Relaxed structures: TaWMo2P4

One point defect at a time was put into TaWMo2P4: P vacancy (next to 3 Mo and 3 W); P vacancy (next to 3 Mo, 1 Ta and 2 W); P interstitial. The perfect cell has 24 atoms. Its lattice was held, and the atoms relaxed.

A neutral P vacancy (next to 3 Mo and 3 W) in TaWMo2P4 (Cm), 24-atom cell, relaxed in PBE (VASP):
23
Lattice="4.3002 -4.8844 -0.0139 -4.3002 -4.8844 0.0139 1.1182 0 -8.5242" pbc="T T T"
W 1.095 -6.518 -8.496
W 1.095 -3.25 -8.496
P 0.489 -8.174 -6.809
P 0.558 -4.884 -6.809
P 0.489 -1.595 -6.809
Mo -1.336 -6.513 -6.404
Mo 2.947 -4.884 -6.433
Mo -1.336 -3.256 -6.404
P 2.425 -6.51 -4.626
P -1.884 -4.884 -4.614
P 2.425 -3.258 -4.626
Ta 0.567 -8.143 -4.26
Ta 0.563 -4.884 -4.262
Ta 0.567 -1.626 -4.26
P -0.011 -6.492 -2.423
P 4.21 -4.884 -2.424
P -0.011 -3.277 -2.423
Mo 2.459 -6.532 -2.143
Mo -1.871 -4.884 -2.105
Mo 2.459 -3.237 -2.143
P -2.461 -6.56 -0.346
P -2.461 -3.208 -0.346
W -4.244 -4.884 0.004

A neutral P vacancy (next to 3 Mo, 1 Ta and 2 W) in TaWMo2P4 (Cm), 24-atom cell, relaxed in PBE (VASP):
23
Lattice="4.3002 -4.8844 -0.0139 -4.3002 -4.8844 0.0139 1.1182 0 -8.5242" pbc="T T T"
W 1.163 -6.487 -8.523
W -3.157 -4.884 -8.479
W 1.163 -3.282 -8.523
P 0.541 -8.081 -6.768
P 0.541 -1.688 -6.768
Mo -1.346 -6.526 -6.388
Mo 3.051 -4.884 -6.436
Mo -1.346 -3.243 -6.388
P 2.378 -6.484 -4.682
P -1.879 -4.884 -4.677
P 2.378 -3.285 -4.682
Ta 0.541 -8.147 -4.256
Ta 0.521 -4.884 -4.283
Ta 0.541 -1.622 -4.256
P -0.048 -6.506 -2.442
P 4.236 -4.884 -2.443
P -0.048 -3.263 -2.442
Mo 2.42 -6.51 -2.133
Mo -1.887 -4.884 -2.118
Mo 2.42 -3.259 -2.133
P -2.436 -6.505 -0.318
P 1.825 -4.884 -0.315
P -2.436 -3.264 -0.318

A neutral P interstitial in TaWMo2P4 (Cm), 24-atom cell, relaxed in PBE (VASP):
25
Lattice="4.3002 -4.8844 -0.0139 -4.3002 -4.8844 0.0139 1.1182 0 -8.5242" pbc="T T T"
W 1.113 -6.473 -8.485
W 1.113 -3.165 -8.485
P -1.81 -4.819 -7.131
P 0.676 -8.129 -6.79
P 0.676 -1.51 -6.79
P 0.626 -4.819 -6.674
Mo 3.051 -4.819 -6.383
Mo -1.153 -6.725 -6.254
Mo -1.153 -2.913 -6.254
P 2.426 -6.371 -4.523
P -1.839 -4.819 -4.525
P 2.426 -3.267 -4.523
Ta 0.611 -8.057 -4.253
Ta 0.611 -1.581 -4.253
Ta 0.561 -4.819 -4.19
P 4.28 -4.819 -2.583
P -0.071 -6.472 -2.421
P -0.071 -3.167 -2.421
Mo 2.404 -6.414 -2.1
Mo -1.885 -4.819 -2.067
Mo 2.404 -3.224 -2.1
P -2.475 -6.497 -0.347
P 1.712 -4.819 -0.321
P -2.475 -3.141 -0.347
W 4.093 -4.819 -0.228
